Relaxed structures: La3Rh4Ga2

Films of La3Rh4Ga2 with (010) faces were cut to different thicknesses. Each has the bulk's composition, and bare surfaces. Indices refer to the conventional cell of the ordered crystal (C2/m). The in-plane lattice was held at the bulk's, and all atoms relaxed.

La3Rh4Ga2 (C2/m), relaxed in PBEsol:
{"group": "C2/m", "cell": {"a": 10.31, "b": 4.206, "c": 8.551, "beta": 96.94}, "sites": [["Ga", "4i", 0.1794, 0.5, 0.7878], ["La", "2a", 0, 0, 0], ["La", "4i", 0.1224, 0.5, 0.3795], ["Rh", "4i", 0.0921, 0, 0.6383], ["Rh", "4i", 0.2155, 0.5, 0.0905]]}

The (010) surface of La3Rh4Ga2 (C2/m), 4.2 Å film, relaxed in r2SCAN:
18
Lattice="8.6657 -0.0178 0 -1.2852 10.359 0 0 0 15.1029" pbc="T T F"
La 3.041 1.632 6.191
Ga 6.947 1.906 6.169
Ga 0.433 8.435 6.169
La 4.339 8.71 6.191
Rh 0.691 2.45 6.548
Rh 6.69 7.891 6.548
La -0.643 5.18 7.006
Rh 2.688 4.31 7.52
Rh 4.692 6.031 7.52
Rh 5.335 0.852 7.583
Rh 2.046 9.489 7.583
La 0 0 8.097
Rh 7.332 2.712 8.555
Rh 0.048 7.63 8.555
Ga 1.076 3.255 8.934
La 4.982 3.53 8.912
La 2.398 6.811 8.912
Ga 6.305 7.086 8.934

The (010) surface of La3Rh4Ga2 (C2/m), 4.2 Å film, relaxed in PBEsol:
18
Lattice="8.5511 0.0012 0 -1.2458 10.2342 0 0 0 15.1029" pbc="T T F"
La 3.028 1.625 6.21
Ga 6.848 1.9 6.155
Ga 0.457 8.335 6.155
La 4.277 8.61 6.21
Rh 0.68 2.441 6.551
Rh 6.625 7.795 6.551
La -0.623 5.117 7.018
Rh 2.657 4.262 7.488
Rh 4.648 5.973 7.488
Rh 5.271 0.856 7.615
Rh 2.034 9.379 7.615
La 0 0 8.085
Rh 7.248 2.677 8.552
Rh 0.057 7.558 8.552
Ga 1.08 3.218 8.947
La 4.9 3.493 8.893
La 2.405 6.742 8.893
Ga 6.225 7.017 8.947

The (010) surface of La3Rh4Ga2 (C2/m), 6.3 Å film, relaxed in r2SCAN:
27
Lattice="8.6657 -0.0178 0 -1.2852 10.359 0 0 0 17.2057" pbc="T T F"
La 2.822 1.44 6.299
La 4.558 8.901 6.299
Rh 0.552 2.199 6.564
La -0.643 5.18 6.557
Rh 6.829 8.142 6.564
Ga 6.62 1.779 6.654
Rh 2.645 4.276 6.654
Rh 4.736 6.066 6.654
Ga 0.76 8.563 6.654
La 0 0 8.603
Rh 5.419 0.805 8.603
Rh 7.565 3.066 8.603
Ga 1.394 3.493 8.603
La 4.775 3.82 8.603
La 2.605 6.522 8.603
Ga 5.987 6.849 8.603
Rh -0.185 7.275 8.603
Rh 1.962 9.536 8.603
Ga 6.62 1.779 10.552
Rh 0.552 2.199 10.641
Rh 2.645 4.276 10.552
La -0.643 5.18 10.649
Rh 4.736 6.066 10.552
Rh 6.829 8.142 10.641
Ga 0.76 8.563 10.552
La 2.822 1.44 10.907
La 4.558 8.901 10.907

The (010) surface of La3Rh4Ga2 (C2/m), 6.3 Å film, relaxed in PBEsol:
27
Lattice="8.5511 0.0012 0 -1.2458 10.2342 0 0 0 17.2057" pbc="T T F"
La 2.846 1.425 6.362
La 4.459 8.811 6.362
Ga 6.528 1.777 6.632
Rh 0.538 2.169 6.577
La -0.623 5.117 6.566
Rh 6.767 8.066 6.577
Ga 0.777 8.459 6.632
Rh 2.62 4.226 6.657
Rh 4.685 6.009 6.657
La 0 0 8.603
Rh 5.333 0.822 8.603
Rh 7.446 3.05 8.603
Ga 1.382 3.433 8.603
La 4.729 3.805 8.603
La 2.576 6.431 8.603
Ga 5.923 6.803 8.603
Rh -0.141 7.186 8.603
Rh 1.973 9.414 8.603
Rh 2.62 4.226 10.549
Rh 4.685 6.009 10.549
Ga 6.528 1.777 10.573
Rh 0.538 2.169 10.629
La -0.623 5.117 10.64
Rh 6.767 8.066 10.629
Ga 0.777 8.459 10.573
La 2.846 1.425 10.844
La 4.459 8.811 10.844

The (010) surface of La3Rh4Ga2 (C2/m), 8.4 Å film, relaxed in r2SCAN:
36
Lattice="8.6657 -0.0178 0 -1.2852 10.359 0 0 0 19.3086" pbc="T T F"
La 2.883 1.446 6.326
La 4.498 8.896 6.326
Ga 6.739 1.825 6.523
Ga 0.641 8.516 6.523
Rh 0.636 2.255 6.59
Rh 6.745 8.086 6.59
La -0.643 5.18 6.654
Rh 2.6 4.343 6.832
Rh 4.78 5.998 6.832
Rh 5.389 0.855 8.343
Rh 1.991 9.486 8.343
La 0 0 8.515
Rh 7.56 3.003 8.567
La 4.875 3.864 8.58
La 2.505 6.477 8.58
Rh -0.179 7.339 8.567
Ga 1.425 3.409 8.788
Ga 5.955 6.932 8.788
Ga 6.598 1.753 10.521
Ga 0.783 8.589 10.521
La 3.148 1.297 10.729
Rh 0.463 2.159 10.741
Rh 6.917 8.182 10.741
La 4.233 9.044 10.729
La -0.643 5.18 10.794
Rh 2.634 4.307 10.966
Rh 4.747 6.035 10.966
Rh 5.423 0.819 12.477
Rh 1.958 9.523 12.477
La 0 0 12.655
Rh 7.388 2.907 12.719
Rh -0.007 7.434 12.719
Ga 1.284 3.336 12.785
Ga 6.097 7.005 12.785
La 5.14 3.716 12.983
La 2.24 6.625 12.983

The (010) surface of La3Rh4Ga2 (C2/m), 8.4 Å film, relaxed in PBEsol:
36
Lattice="8.5511 0.0012 0 -1.2458 10.2342 0 0 0 19.3086" pbc="T T F"
La 2.901 1.45 6.387
La 4.405 8.785 6.387
Ga 6.638 1.815 6.523
Ga 0.667 8.421 6.523
Rh 0.612 2.232 6.603
Rh 6.694 8.003 6.603
La -0.623 5.117 6.664
Rh 2.581 4.294 6.818
Rh 4.725 5.942 6.818
Rh 5.319 0.863 8.373
Rh 1.987 9.373 8.373
La 0 0 8.513
Rh 7.453 2.99 8.581
La 4.816 3.834 8.608
La 2.489 6.402 8.608
Rh -0.147 7.245 8.581
Ga 1.421 3.369 8.773
Ga 5.885 6.866 8.773
Ga 6.507 1.749 10.536
Ga 0.798 8.486 10.536
La 3.112 1.284 10.7
Rh 0.476 2.128 10.727
Rh 6.83 8.107 10.727
La 4.193 8.951 10.7
La -0.623 5.117 10.796
Rh 2.61 4.256 10.936
Rh 4.696 5.98 10.936
Rh 5.348 0.825 12.49
Rh 1.958 9.411 12.49
La 0 0 12.645
Rh 7.317 2.886 12.706
Rh -0.011 7.349 12.706
Ga 1.29 3.304 12.786
Ga 6.015 6.932 12.786
La 5.028 3.668 12.922
La 2.278 6.567 12.922
